Relaxed structures: SnSi2

The crystal structure of SnSi2 at 3 GPa was changed from Imma to fluorite, MoSi2 type or AlB2 type. The composition was held, and the atoms and the lattice relaxed at 3 GPa within each structure's symmetry.

SnSi2 (Fm-3m), at 3 GPa, relaxed in PBEsol (VASP):
{"group": "Fm-3m", "cell": {"a": 6.375}, "sites": [["Si", "8c", 0.25, 0.25, 0.25], ["Sn", "4a", 0, 0, 0]]}

SnSi2 (I4/mmm), at 3 GPa, relaxed in PBEsol (VASP):
{"group": "I4/mmm", "cell": {"a": 3.293, "c": 10.018}, "sites": [["Si", "4e", 0, 0, 0.2956], ["Sn", "2a", 0, 0, 0]]}

SnSi2 (P6/mmm), at 3 GPa, relaxed in PBEsol (VASP):
{"group": "P6/mmm", "cell": {"a": 4.184, "c": 3.662}, "sites": [["Si", "2d", "1/3", "2/3", 0.5], ["Sn", "1a", 0, 0, 0]]}
